Relaxed structures: MgCd5Se2Te4

In MgCd5Se2Te4, every Mg atom was replaced by Be, Zn or Hg. Each began in the structure of MgCd5Se2Te4, and the atoms and the lattice relaxed within its symmetry.

MgCd5Se2Te4 (P3m1), relaxed in r2SCAN+D4 (our DFT code):
{"group": "P3m1", "cell": {"a": 4.508, "c": 22.095}, "sites": [["Cd", "1a", 0, 0, 0.161], ["Cd", "1a", 0, 0, 0.8324], ["Cd", "1c", "2/3", "1/3", 0.3355], ["Cd", "1c", "2/3", "1/3", 0.6791], ["Cd", "1c", "2/3", "1/3", 0.9862], ["Mg", "1a", 0, 0, 0.5057], ["Se", "1a", 0, 0, 0.9526], ["Se", "1c", "2/3", "1/3", 0.799], ["Te", "1a", 0, 0, 0.2887], ["Te", "1a", 0, 0, 0.6321], ["Te", "1c", "2/3", "1/3", 0.1145], ["Te", "1c", "2/3", "1/3", 0.4633]]}

BeCd5Se2Te4 (P3m1), relaxed in PBEsol (our DFT code):
{"group": "P3m1", "cell": {"a": 4.373, "c": 21.77}, "sites": [["Be", "1a", 0, 0, 0.5064], ["Cd", "1a", 0, 0, 0.1675], ["Cd", "1a", 0, 0, 0.8281], ["Cd", "1c", "2/3", "1/3", 0.347], ["Cd", "1c", "2/3", "1/3", 0.6696], ["Cd", "1c", "2/3", "1/3", 0.9875], ["Se", "1a", 0, 0, 0.949], ["Se", "1c", "2/3", "1/3", 0.7898], ["Te", "1a", 0, 0, 0.2953], ["Te", "1a", 0, 0, 0.6181], ["Te", "1c", "2/3", "1/3", 0.1162], ["Te", "1c", "2/3", "1/3", 0.4754]]}

BeCd5Se2Te4 (P3m1), relaxed in r2SCAN+D4 (our DFT code):
{"group": "P3m1", "cell": {"a": 4.396, "c": 21.911}, "sites": [["Be", "1a", 0, 0, 0.507], ["Cd", "1a", 0, 0, 0.1673], ["Cd", "1a", 0, 0, 0.8282], ["Cd", "1c", "2/3", "1/3", 0.3469], ["Cd", "1c", "2/3", "1/3", 0.67], ["Cd", "1c", "2/3", "1/3", 0.9873], ["Se", "1a", 0, 0, 0.9488], ["Se", "1c", "2/3", "1/3", 0.79], ["Te", "1a", 0, 0, 0.295], ["Te", "1a", 0, 0, 0.6185], ["Te", "1c", "2/3", "1/3", 0.1157], ["Te", "1c", "2/3", "1/3", 0.4753]]}

BeCd5Se2Te4 (P3m1), relaxed in TM (VASP):
{"group": "P3m1", "cell": {"a": 4.373, "c": 21.912}, "sites": [["Be", "1a", 0, 0, 0.5064], ["Cd", "1a", 0, 0, 0.1681], ["Cd", "1a", 0, 0, 0.8282], ["Cd", "1c", "2/3", "1/3", 0.348], ["Cd", "1c", "2/3", "1/3", 0.6695], ["Cd", "1c", "2/3", "1/3", 0.9878], ["Se", "1a", 0, 0, 0.9486], ["Se", "1c", "2/3", "1/3", 0.7893], ["Te", "1a", 0, 0, 0.2953], ["Te", "1a", 0, 0, 0.6173], ["Te", "1c", "2/3", "1/3", 0.1157], ["Te", "1c", "2/3", "1/3", 0.4758]]}

ZnCd5Se2Te4 (P3m1), relaxed in PBEsol (our DFT code):
{"group": "P3m1", "cell": {"a": 4.435, "c": 21.863}, "sites": [["Cd", "1a", 0, 0, 0.164], ["Cd", "1a", 0, 0, 0.8303], ["Cd", "1c", "2/3", "1/3", 0.3406], ["Cd", "1c", "2/3", "1/3", 0.6745], ["Cd", "1c", "2/3", "1/3", 0.9869], ["Se", "1a", 0, 0, 0.9511], ["Se", "1c", "2/3", "1/3", 0.7948], ["Te", "1a", 0, 0, 0.2919], ["Te", "1a", 0, 0, 0.626], ["Te", "1c", "2/3", "1/3", 0.1156], ["Te", "1c", "2/3", "1/3", 0.4689], ["Zn", "1a", 0, 0, 0.5054]]}

ZnCd5Se2Te4 (P3m1), relaxed in r2SCAN+D4 (our DFT code):
{"group": "P3m1", "cell": {"a": 4.458, "c": 21.99}, "sites": [["Cd", "1a", 0, 0, 0.1639], ["Cd", "1a", 0, 0, 0.8303], ["Cd", "1c", "2/3", "1/3", 0.3408], ["Cd", "1c", "2/3", "1/3", 0.6747], ["Cd", "1c", "2/3", "1/3", 0.9866], ["Se", "1a", 0, 0, 0.9509], ["Se", "1c", "2/3", "1/3", 0.7949], ["Te", "1a", 0, 0, 0.2919], ["Te", "1a", 0, 0, 0.626], ["Te", "1c", "2/3", "1/3", 0.1152], ["Te", "1c", "2/3", "1/3", 0.4692], ["Zn", "1a", 0, 0, 0.5056]]}

HgCd5Se2Te4 (P3m1), relaxed in r2SCAN (our DFT code):
{"group": "P3m1", "cell": {"a": 4.541, "c": 22.242}, "sites": [["Cd", "1a", 0, 0, 0.1599], ["Cd", "1a", 0, 0, 0.8331], ["Cd", "1c", "2/3", "1/3", 0.3332], ["Cd", "1c", "2/3", "1/3", 0.6802], ["Cd", "1c", "2/3", "1/3", 0.9861], ["Hg", "1a", 0, 0, 0.5073], ["Se", "1a", 0, 0, 0.953], ["Se", "1c", "2/3", "1/3", 0.8], ["Te", "1a", 0, 0, 0.2874], ["Te", "1a", 0, 0, 0.6348], ["Te", "1c", "2/3", "1/3", 0.1142], ["Te", "1c", "2/3", "1/3", 0.4608]]}

HgCd5Se2Te4 (P3m1), relaxed in PBEsol (our DFT code):
{"group": "P3m1", "cell": {"a": 4.496, "c": 22.053}, "sites": [["Cd", "1a", 0, 0, 0.16], ["Cd", "1a", 0, 0, 0.8332], ["Cd", "1c", "2/3", "1/3", 0.3331], ["Cd", "1c", "2/3", "1/3", 0.6803], ["Cd", "1c", "2/3", "1/3", 0.9862], ["Hg", "1a", 0, 0, 0.5074], ["Se", "1a", 0, 0, 0.9531], ["Se", "1c", "2/3", "1/3", 0.7999], ["Te", "1a", 0, 0, 0.2874], ["Te", "1a", 0, 0, 0.6345], ["Te", "1c", "2/3", "1/3", 0.1143], ["Te", "1c", "2/3", "1/3", 0.4606]]}

HgCd5Se2Te4 (P3m1), relaxed in r2SCAN+D4 (our DFT code):
{"group": "P3m1", "cell": {"a": 4.521, "c": 22.155}, "sites": [["Cd", "1a", 0, 0, 0.1599], ["Cd", "1a", 0, 0, 0.8331], ["Cd", "1c", "2/3", "1/3", 0.3332], ["Cd", "1c", "2/3", "1/3", 0.6804], ["Cd", "1c", "2/3", "1/3", 0.986], ["Hg", "1a", 0, 0, 0.5074], ["Se", "1a", 0, 0, 0.953], ["Se", "1c", "2/3", "1/3", 0.8001], ["Te", "1a", 0, 0, 0.2874], ["Te", "1a", 0, 0, 0.6348], ["Te", "1c", "2/3", "1/3", 0.114], ["Te", "1c", "2/3", "1/3", 0.4608]]}

HgCd5Se2Te4 (P3m1), relaxed in TM (VASP):
{"group": "P3m1", "cell": {"a": 4.511, "c": 22.077}, "sites": [["Cd", "1a", 0, 0, 0.1598], ["Cd", "1a", 0, 0, 0.8329], ["Cd", "1c", "2/3", "1/3", 0.3331], ["Cd", "1c", "2/3", "1/3", 0.6805], ["Cd", "1c", "2/3", "1/3", 0.9858], ["Hg", "1a", 0, 0, 0.5074], ["Se", "1a", 0, 0, 0.9532], ["Se", "1c", "2/3", "1/3", 0.8006], ["Te", "1a", 0, 0, 0.2873], ["Te", "1a", 0, 0, 0.6349], ["Te", "1c", "2/3", "1/3", 0.1139], ["Te", "1c", "2/3", "1/3", 0.4607]]}
